Crystal record: RbKCuP (P21/m)

This crystal was derived from CsNaCuP (P21/m) by replacing Cs by Rb, then replacing Na by K.

Method
The geometry is from HSE06 (VASP, 520 eV cutoff) under symmetry constraints. Single-point runs followed with mBJ (VASP). Values from r2SCAN (VASP) and the machine-learned potential PET-OMat-S follow a separate relaxation.

Computing times, on virtual CPUs of a shared AMD EPYC server
Method | k-points | One run
HSE06 (VASP) | 3×3×3 | 6.5 min on 16 CPUs
r2SCAN (VASP) | 4×5×5 | 6.4 min on 4 CPUs
mBJ (VASP) | 4×5×5 | 34 min on 1 CPU
TASK (VASP) | 4×5×5 | 10 min on 2 CPUs
PBE0 (VASP) | 3×3×3 | 3.2 min on 16 CPUs
PET-OMat-S | n/a | under 1 s on 1 CPU
One run is the wall time to compute the 8-atom cell from scratch, at fixed geometry with those k-points, plus any analysis of its bands, orbitals and charges, which differs between methods. Semilocal runs correct the energies, forces and stresses of HSE06 (VASP) for a coarse k-mesh, and a single run's time leaves them out.

The formation energy's elemental references include orthorhombic P. The HSE06 k-mesh is coarse, which can put its gap about 0.05 eV off.

Properties
Property | HSE06 | r2SCAN | PET-OMat-S | mBJ
Band gap (eV) | 1.93 | 1.32 | n/a | 1.80
Formation energy (eV/atom) | −0.363 | −0.415 | −0.315 | n/a
Volume per atom (Å³) | 28.15 | 27.57 | 28.45 | n/a
Bulk modulus (GPa) | n/a | n/a | 20 | n/a
Harmonic-mean electron mass (m_e) | 0.426 | 0.413 | n/a | 0.499

PBE0 typically makes a semiconductor's gap 0.5 eV too wide. The hybrid PBE0 in the program VASP disagrees on the band gap, giving 2.61 eV.

Stability
At 0 K, PET-OMat-S finds no imaginary vibration in a supercell of 64 atoms.

Structure
The crystal is monoclinic (P21/m). Its primitive cell in POSCAR format:
RbKCuP
1.0
6.1171 0 -0.2564
0 5.9079 0
-1.7034 0 6.3024
K P Cu Rb
2 2 2 2
Direct
0.8042 0.75 0.4947
0.1958 0.25 0.5053
0.2087 0.75 0.24
0.7913 0.25 0.76
0 0.5 0
0 0 0
0.4577 0.75 0.8182
0.5423 0.25 0.1818